Relaxed structures: ZnSiO3

A uniaxial stress strained ZnSiO3 along [0001]. Positive strain is tensile. The atoms and the rest of the lattice relaxed, so that the only stress is the imposed one.

ZnSiO3 (R-3), relaxed in SOGGA (VASP):
{"group": "R-3", "cell": {"a": 4.758, "c": 13.745}, "sites": [["O", "18f", 0.0095, 0.6275, 0.9276], ["Si", "6c", 0, 0, 0.3397], ["Zn", "6c", 0, 0, 0.1322]]}

ZnSiO3 (R-3), +1.2% uniaxial strain along [0001], relaxed in HSE06 (VASP):
{"group": "R-3", "cell": {"a": 4.74, "c": 13.999}, "sites": [["O", "18f", 0.0089, 0.6267, 0.9291], ["Si", "6c", 0, 0, 0.3391], ["Zn", "6c", 0, 0, 0.1317]]}

ZnSiO3 (R-3), +1.2% uniaxial strain along [0001], relaxed in PBEsol (VASP):
{"group": "R-3", "cell": {"a": 4.756, "c": 13.944}, "sites": [["O", "18f", 0.0093, 0.6277, 0.9283], ["Si", "6c", 0, 0, 0.3394], ["Zn", "6c", 0, 0, 0.1319]]}

ZnSiO3 (R-3), +1.2% uniaxial strain along [0001], relaxed in r2SCAN (VASP):
{"group": "R-3", "cell": {"a": 4.746, "c": 13.954}, "sites": [["O", "18f", 0.0089, 0.6273, 0.9287], ["Si", "6c", 0, 0, 0.3394], ["Zn", "6c", 0, 0, 0.1319]]}

ZnSiO3 (R-3), +1.2% uniaxial strain along [0001], relaxed in SOGGA (VASP):
{"group": "R-3", "cell": {"a": 4.749, "c": 13.91}, "sites": [["O", "18f", 0.0093, 0.3817, 0.9282], ["Si", "6c", 0, 0, 0.3394], ["Zn", "6c", 0, 0, 0.1324]]}

ZnSiO3 (R-3), +2.4% uniaxial strain along [0001], relaxed in HSE06 (VASP):
{"group": "R-3", "cell": {"a": 4.734, "c": 14.165}, "sites": [["O", "18f", 0.0086, 0.3819, 0.9297], ["Si", "6c", 0, 0, 0.3387], ["Zn", "6c", 0, 0, 0.131]]}

ZnSiO3 (R-3), +2.4% uniaxial strain along [0001], relaxed in PBEsol (VASP):
{"group": "R-3", "cell": {"a": 4.748, "c": 14.11}, "sites": [["O", "18f", 0.009, 0.3813, 0.9289], ["Si", "6c", 0, 0, 0.339], ["Zn", "6c", 0, 0, 0.1316]]}

ZnSiO3 (R-3), +2.4% uniaxial strain along [0001], relaxed in r2SCAN (VASP):
{"group": "R-3", "cell": {"a": 4.738, "c": 14.12}, "sites": [["O", "18f", 0.0086, 0.6274, 0.9293], ["Si", "6c", 0, 0, 0.339], ["Zn", "6c", 0, 0, 0.1315]]}

ZnSiO3 (R-3), +2.4% uniaxial strain along [0001], relaxed in SOGGA (VASP):
{"group": "R-3", "cell": {"a": 4.74, "c": 14.075}, "sites": [["O", "18f", 0.0091, 0.3813, 0.9287], ["Si", "6c", 0, 0, 0.339], ["Zn", "6c", 0, 0, 0.1323]]}

ZnSiO3 (R-3), +3.6% uniaxial strain along [0001], relaxed in HSE06 (VASP):
{"group": "R-3", "cell": {"a": 4.729, "c": 14.331}, "sites": [["O", "18f", 0.0082, 0.6265, 0.9303], ["Si", "6c", 0, 0, 0.3383], ["Zn", "6c", 0, 0, 0.13]]}

ZnSiO3 (R-3), +3.6% uniaxial strain along [0001], relaxed in PBEsol (VASP):
{"group": "R-3", "cell": {"a": 4.741, "c": 14.275}, "sites": [["O", "18f", 0.0087, 0.381, 0.9295], ["Si", "6c", 0, 0, 0.3386], ["Zn", "6c", 0, 0, 0.131]]}

ZnSiO3 (R-3), +3.6% uniaxial strain along [0001], relaxed in r2SCAN (VASP):
{"group": "R-3", "cell": {"a": 4.732, "c": 14.285}, "sites": [["O", "18f", 0.0083, 0.6274, 0.9299], ["Si", "6c", 0, 0, 0.3386], ["Zn", "6c", 0, 0, 0.1309]]}

ZnSiO3 (R-3), +3.6% uniaxial strain along [0001], relaxed in SOGGA (VASP):
{"group": "R-3", "cell": {"a": 4.733, "c": 14.24}, "sites": [["O", "18f", 0.0088, 0.6278, 0.9293], ["Si", "6c", 0, 0, 0.3386], ["Zn", "6c", 0, 0, 0.1318]]}

ZnSiO3 (R-3), +3.6% uniaxial strain along [0001], other dimensions held, relaxed in HSE06 (VASP):
{"group": "R-3", "cell": {"a": 4.749, "c": 14.331}, "sites": [["O", "18f", 0.0082, 0.6263, 0.9304], ["Si", "6c", 0, 0, 0.3382], ["Zn", "6c", 0, 0, 0.129]]}

ZnSiO3 (R-3), +3.6% uniaxial strain along [0001], other dimensions held, relaxed in PBEsol (VASP):
{"group": "R-3", "cell": {"a": 4.765, "c": 14.275}, "sites": [["O", "18f", 0.0087, 0.6274, 0.9295], ["Si", "6c", 0, 0, 0.3385], ["Zn", "6c", 0, 0, 0.1298]]}

ZnSiO3 (R-3), +3.6% uniaxial strain along [0001], other dimensions held, relaxed in r2SCAN (VASP):
{"group": "R-3", "cell": {"a": 4.754, "c": 14.285}, "sites": [["O", "18f", 0.0084, 0.3812, 0.93], ["Si", "6c", 0, 0, 0.3386], ["Zn", "6c", 0, 0, 0.13]]}

ZnSiO3 (R-3), +3.6% uniaxial strain along [0001], other dimensions held, relaxed in SOGGA (VASP):
{"group": "R-3", "cell": {"a": 4.758, "c": 14.24}, "sites": [["O", "18f", 0.0088, 0.3814, 0.9294], ["Si", "6c", 0, 0, 0.3385], ["Zn", "6c", 0, 0, 0.1307]]}
